Relaxed structures: Pt3PdSi4

In Pt3PdSi4, one Si atom in 16 (site 3 of 4) was replaced by Al, Ge or As. All runs used one cell of 32 atoms, in which the atoms and the lattice relaxed.

Al substituting for Si (site 3 of 4) in Pt3PdSi4 (Pm), 1 in 16, relaxed in PBEsol:
32
Lattice="-5.5499 0 -5.9551 5.5546 0 -5.9596 5.5523 -7.1724 -0.0022" pbc="T T T"
Pt 2.77 -5.384 -10.058
Pt 2.798 -1.819 -10.059
Al 0.993 0 -9.462
Si 1.001 -3.579 -9.428
Si 4.591 -5.401 -8.463
Si -0.961 -1.771 -8.46
Si 4.579 -1.794 -8.437
Pd 2.783 -3.595 -7.79
Pd -2.778 0 -7.774
Pd 2.817 0 -7.766
Pt 0.004 -3.567 -7.134
Pt 5.556 -3.606 -7.137
Pt -0.015 0 -7.084
Si 7.32 -5.395 -6.469
Si 1.768 -1.777 -6.467
Si 1.772 -5.375 -6.433
Si -1.8 -3.589 -5.482
Si 3.753 -3.584 -5.484
Si -1.803 0 -5.435
Si 3.79 0 -5.446
Pt 5.558 -5.377 -4.811
Pt -0.027 -5.311 -4.846
Pt 5.525 -1.861 -4.848
Pt 0.005 -1.795 -4.809
Pt 2.796 -5.354 -4.102
Pt 2.767 -1.788 -4.101
Si 0.999 -3.593 -3.47
Si 0.999 0 -3.471
Si 4.577 -5.378 -2.479
Pd 2.781 -3.578 -1.832
Pt 0.015 0 -1.149
Si 1.77 -1.798 -0.476

Ge substituting for Si (site 3 of 4) in Pt3PdSi4 (Pm), 1 in 16, relaxed in PBEsol:
32
Lattice="-5.5735 0 -5.9519 5.5784 0 -5.9566 5.5759 -7.1759 -0.0023" pbc="T T T"
Pt 2.787 -5.392 -10.052
Pt 2.821 -1.837 -10.065
Si 1.005 -3.587 -9.429
Ge 1.011 0 -9.447
Si 4.582 -5.388 -8.438
Si -0.994 -1.788 -8.436
Si 4.607 -1.801 -8.437
Pd 2.793 -3.591 -7.784
Pd -2.791 0 -7.774
Pd 2.823 0 -7.76
Pt 0.005 -3.567 -7.126
Pt 5.581 -3.609 -7.128
Pt -0.027 0 -7.078
Si 7.357 -5.391 -6.452
Si 1.777 -5.377 -6.441
Si 1.781 -1.785 -6.45
Si -1.793 -3.599 -5.471
Si 3.783 -3.576 -5.473
Si 3.788 0 -5.46
Si -1.804 0 -5.44
Pt 5.588 -5.387 -4.811
Pt -0.031 -5.326 -4.848
Pt 5.545 -1.85 -4.85
Pt 0.012 -1.789 -4.809
Pt 2.819 -5.339 -4.111
Pt 2.785 -1.784 -4.098
Si 1.003 -3.589 -3.474
Si 1.001 0 -3.465
Si 4.604 -5.375 -2.483
Pd 2.791 -3.585 -1.829
Pt 0.007 0 -1.154
Si 1.775 -1.799 -0.487

As substituting for Si (site 3 of 4) in Pt3PdSi4 (Pm), 1 in 16, relaxed in PBEsol:
32
Lattice="-5.589 0 -5.9552 5.5948 0 -5.9607 5.5919 -7.1838 -0.0027" pbc="T T T"
Pt 2.792 -5.403 -10.06
Pt 2.846 -1.864 -10.08
Si 1.013 -3.592 -9.438
As 1.014 0 -9.446
Si 4.575 -5.385 -8.438
Si -1.017 -1.799 -8.435
Si 4.634 -1.809 -8.446
Pd 2.804 -3.596 -7.784
Pd -2.808 0 -7.78
Pd 2.839 0 -7.758
Pt 0.008 -3.563 -7.137
Pt 5.6 -3.621 -7.14
Pt -0.051 0 -7.082
Si 7.381 -5.396 -6.454
Si 1.79 -1.788 -6.451
Si 1.781 -5.382 -6.441
Si -1.788 -3.611 -5.477
Si 3.804 -3.572 -5.48
Si 3.798 0 -5.466
Si -1.814 0 -5.437
Pt -0.046 -5.309 -4.858
Pt 5.546 -1.875 -4.86
Pt 5.613 -5.4 -4.815
Pt 0.021 -1.784 -4.812
Pt 2.843 -5.32 -4.122
Pt 2.789 -1.781 -4.103
Si 1.01 -3.591 -3.48
Si 1.001 0 -3.463
Si 4.631 -5.375 -2.488
Pd 2.801 -3.587 -1.826
Pt 0.006 0 -1.151
Si 1.778 -1.801 -0.483
